Relaxed structures: Co2FeSn

In Co2FeSn, every Fe atom was replaced by Li, Mn or Ru. Each began in the structure of Co2FeSn, and the atoms and the lattice relaxed within its symmetry.

Co2FeSn (Fm-3m), spin-polarized, relaxed in LDA (VASP):
{"group": "Fm-3m", "cell": {"a": 5.826}, "sites": [["Co", "8c", 0.25, 0.25, 0.25], ["Fe", "4a", 0, 0, 0], ["Sn", "4b", 0, 0, 0.5]]}

Co2FeSn (Fm-3m), spin-polarized, relaxed in rMS-RPBEl (VASP):
{"group": "Fm-3m", "cell": {"a": 5.97}, "sites": [["Co", "8c", 0.25, 0.25, 0.25], ["Fe", "4a", 0, 0, 0], ["Sn", "4b", 0, 0, 0.5]]}

Co2FeSn (Fm-3m), spin-polarized, relaxed in r2SCAN+rVV10 (our DFT code):
{"group": "Fm-3m", "cell": {"a": 5.941}, "sites": [["Co", "8c", 0.25, 0.25, 0.25], ["Fe", "4a", 0, 0, 0], ["Sn", "4b", 0, 0, 0.5]]}

Co2FeSn (Fm-3m), spin-polarized, relaxed in HSE12s (our DFT code):
{"group": "Fm-3m", "cell": {"a": 6.121}, "sites": [["Co", "8c", 0.25, 0.25, 0.25], ["Fe", "4a", 0, 0, 0], ["Sn", "4b", 0, 0, 0.5]]}

Co2LiSn (Fm-3m), relaxed in r2SCAN (our DFT code):
{"group": "Fm-3m", "cell": {"a": 5.877}, "sites": [["Co", "8c", 0.25, 0.25, 0.25], ["Li", "4a", 0, 0, 0], ["Sn", "4b", 0, 0, 0.5]]}

Co2LiSn (Fm-3m), relaxed in LDA (VASP):
{"group": "Fm-3m", "cell": {"a": 5.791}, "sites": [["Co", "8c", 0.25, 0.25, 0.25], ["Li", "4a", 0, 0, 0], ["Sn", "4b", 0, 0, 0.5]]}

Co2LiSn (Fm-3m), relaxed in rMS-RPBEl (VASP):
{"group": "Fm-3m", "cell": {"a": 5.889}, "sites": [["Co", "8c", 0.25, 0.25, 0.25], ["Li", "4a", 0, 0, 0], ["Sn", "4b", 0, 0, 0.5]]}

Co2LiSn (Fm-3m), relaxed in r2SCAN+rVV10 (our DFT code):
{"group": "Fm-3m", "cell": {"a": 5.857}, "sites": [["Co", "8c", 0.25, 0.25, 0.25], ["Li", "4a", 0, 0, 0], ["Sn", "4b", 0, 0, 0.5]]}

Co2LiSn (Fm-3m), relaxed in HSE12s (our DFT code) (doubtful: a missing or small moment may come from starting with too little spin, or none):
{"group": "Fm-3m", "cell": {"a": 5.839}, "sites": [["Co", "8c", 0.25, 0.25, 0.25], ["Li", "4a", 0, 0, 0], ["Sn", "4b", 0, 0, 0.5]]}

Co2LiSn (Fm-3m), relaxed in HSE06 (our DFT code) (doubtful: a missing or small moment may come from starting with too little spin, or none):
{"group": "Fm-3m", "cell": {"a": 5.849}, "sites": [["Co", "8c", 0.25, 0.25, 0.25], ["Li", "4a", 0, 0, 0], ["Sn", "4b", 0, 0, 0.5]]}

Co2MnSn (Fm-3m), spin-polarized, relaxed in rMS-RPBEl (VASP):
{"group": "Fm-3m", "cell": {"a": 5.956}, "sites": [["Co", "8c", 0.25, 0.25, 0.25], ["Mn", "4a", 0, 0, 0], ["Sn", "4b", 0, 0, 0.5]]}

Co2RuSn (Fm-3m), spin-polarized, unstable to distortion according to a learned potential, relaxed in PBEsol (our DFT code):
{"group": "Fm-3m", "cell": {"a": 5.995}, "sites": [["Co", "8c", 0.25, 0.25, 0.25], ["Ru", "4a", 0, 0, 0], ["Sn", "4b", 0, 0, 0.5]]}

Co2RuSn (Fm-3m), spin-polarized, unstable to distortion according to a learned potential, relaxed in LDA (VASP):
{"group": "Fm-3m", "cell": {"a": 5.932}, "sites": [["Co", "8c", 0.25, 0.25, 0.25], ["Ru", "4a", 0, 0, 0], ["Sn", "4b", 0, 0, 0.5]]}

Co2RuSn (Fm-3m), spin-polarized, unstable to distortion according to a learned potential, relaxed in rMS-RPBEl (VASP):
{"group": "Fm-3m", "cell": {"a": 6.053}, "sites": [["Co", "8c", 0.25, 0.25, 0.25], ["Ru", "4a", 0, 0, 0], ["Sn", "4b", 0, 0, 0.5]]}

Co2RuSn (Fm-3m), spin-polarized, unstable to distortion according to a learned potential, relaxed in r2SCAN+rVV10 (our DFT code):
{"group": "Fm-3m", "cell": {"a": 6.045}, "sites": [["Co", "8c", 0.25, 0.25, 0.25], ["Ru", "4a", 0, 0, 0], ["Sn", "4b", 0, 0, 0.5]]}

Co2RuSn (Fm-3m), spin-polarized, unstable to distortion according to a learned potential, relaxed in HSE12s (our DFT code):
{"group": "Fm-3m", "cell": {"a": 6.194}, "sites": [["Co", "8c", 0.25, 0.25, 0.25], ["Ru", "4a", 0, 0, 0], ["Sn", "4b", 0, 0, 0.5]]}

Co2RuSn (Fm-3m), spin-polarized, unstable to distortion according to a learned potential, relaxed in HSE06 (our DFT code):
{"group": "Fm-3m", "cell": {"a": 6.13}, "sites": [["Co", "8c", 0.25, 0.25, 0.25], ["Ru", "4a", 0, 0, 0], ["Sn", "4b", 0, 0, 0.5]]}

Co2LiSn (Fm-3m), held on the lattice of Co2FeSn, spin-polarized, relaxed in r2SCAN (our DFT code):
{"group": "Fm-3m", "cell": {"a": 5.962}, "sites": [["Co", "8c", 0.25, 0.25, 0.25], ["Li", "4a", 0, 0, 0], ["Sn", "4b", 0, 0, 0.5]]}

Co2LiSn (Fm-3m), held on the lattice of Co2FeSn, spin-polarized, relaxed in PBEsol (our DFT code):
{"group": "Fm-3m", "cell": {"a": 5.903}, "sites": [["Co", "8c", 0.25, 0.25, 0.25], ["Li", "4a", 0, 0, 0], ["Sn", "4b", 0, 0, 0.5]]}

Co2LiSn (Fm-3m), held on the lattice of Co2FeSn, spin-polarized, relaxed in LDA (VASP):
{"group": "Fm-3m", "cell": {"a": 5.826}, "sites": [["Co", "8c", 0.25, 0.25, 0.25], ["Li", "4a", 0, 0, 0], ["Sn", "4b", 0, 0, 0.5]]}

Co2LiSn (Fm-3m), held on the lattice of Co2FeSn, spin-polarized, relaxed in rMS-RPBEl (VASP):
{"group": "Fm-3m", "cell": {"a": 5.97}, "sites": [["Co", "8c", 0.25, 0.25, 0.25], ["Li", "4a", 0, 0, 0], ["Sn", "4b", 0, 0, 0.5]]}

Co2LiSn (Fm-3m), held on the lattice of Co2FeSn, spin-polarized, relaxed in r2SCAN+rVV10 (our DFT code):
{"group": "Fm-3m", "cell": {"a": 5.941}, "sites": [["Co", "8c", 0.25, 0.25, 0.25], ["Li", "4a", 0, 0, 0], ["Sn", "4b", 0, 0, 0.5]]}

Co2LiSn (Fm-3m), held on the lattice of Co2FeSn, spin-polarized, relaxed in HSE12s (our DFT code) (doubtful):
{"group": "Fm-3m", "cell": {"a": 6.121}, "sites": [["Co", "8c", 0.25, 0.25, 0.25], ["Li", "4a", 0, 0, 0], ["Sn", "4b", 0, 0, 0.5]]}

Co2LiSn (Fm-3m), held on the lattice of Co2FeSn, spin-polarized, relaxed in HSE06 (our DFT code) (doubtful):
{"group": "Fm-3m", "cell": {"a": 5.984}, "sites": [["Co", "8c", 0.25, 0.25, 0.25], ["Li", "4a", 0, 0, 0], ["Sn", "4b", 0, 0, 0.5]]}
